Monoclinic Li4TiCrO6 from first principles

The starting structure is Materials Project mp-754105.

VASP relaxed the atoms and the lattice in PBE+U, with PBE PAW potentials (Li_sv, O, Ti_pv, Cr_pv), a 520 eV cutoff, Gaussian smearing of 0.05 eV, U = 3.7 eV on Cr d and 6×6×5 k-points along the computed cell's own vectors. r2SCAN was run once at that geometry, with no U, from the same starting spins. Its potential for Cr has the 3p shell in the core. The spins are collinear and spin–orbit coupling is left out, so no moment has an orbital part. An atom's moment is the part within a sphere round it, so the atoms' moments needn't add up to the cell's. In a test, such moments on V to Ni lay typically 0.2 to 0.4 μB from measured ordered moments. In a test, a search of spin orders like the one below ended with antiparallel spins for three in four known antiferromagnets, and with parallel ones for seven in eight ferromagnets.

Computing times, on virtual CPUs of a shared Intel Xeon server
Method | k-points | Work | Runs | Total CPU time
PBE+U (VASP) | 6×6×5 | 1 cell of 12 atoms, relaxed | 9 | 1.9 h
r2SCAN (VASP) | 6×6×5 | 1 cell of 12 atoms, fixed geometry | 1 | 12 min
A total includes any relaxation, mostly from another method's geometry, and further runs for band edges, spin states, other properties or references, whose cells and meshes can differ.

The PBE+U formation energy is against the pure elements, each relaxed by the same method but with no U on Cr. It includes the fitted corrections of Wang et al. (2021) that the Materials Project uses: −0.687 eV for each O and −1.999 eV for each Cr. In a test on known compounds, such values lay typically 0.05 eV per atom from measured enthalpies, and over 0.18 in one case of ten. It doesn't show whether the crystal is stable against other compounds.

Net spin moment of the 12-atom cell: PBE+U gives 2.00 μB, r2SCAN gives 2.00 μB
Formation energy: PBE+U gives −2.615 eV/atom
Volume: PBE+U gives 8.89 Å³ per atom

In PBE+U the state given has parallel spins, and a gap at the computed k-points. Its spins started with sizes of 0.6 μB on Ti and 4 μB on Cr. The crystal was first relaxed from a start with parallel spins, and two other patterns of signs were then tried at that geometry. The first state is the one given. The nearest other had antiparallel spins that cancel, and lay within 1 meV per atom of Cr of it, above or below. So small a difference leaves the true order open. The relaxation kept the symmetry of the atoms and their starting spins. Any distortions of under 0.02 Å were then averaged out.

The crystal is monoclinic (C2). Its 12-atom cell in extended XYZ format, in Å:
12
Lattice="2.5461 -4.3505 -0.0215 2.5461 4.3505 -0.0215 -1.737 0 4.8296" pbc="T T T"
Li 1.678 -4.281 2.393
Li 2.546 -0.018 -0.022
Li 1.678 1.34 2.393
Li 1.678 -1.456 2.393
O 0.718 -0.011 1.097
O 2.637 -0.011 3.69
O 3.439 1.512 1.075
O -0.084 1.512 3.712
O -0.066 -1.612 3.732
O 3.421 -1.612 1.054
Ti 2.546 2.84 -0.022
Cr 2.546 -2.91 -0.022

Spin moments in μB, in the same order of atoms:
PBE+U: 0.00 0.00 0.00 0.00 −0.02 −0.02 0.00 0.00 −0.03 −0.03 0.02 2.06
r2SCAN: 0.00 0.00 0.00 0.00 −0.02 −0.02 0.02 0.02 −0.03 −0.03 0.02 2.00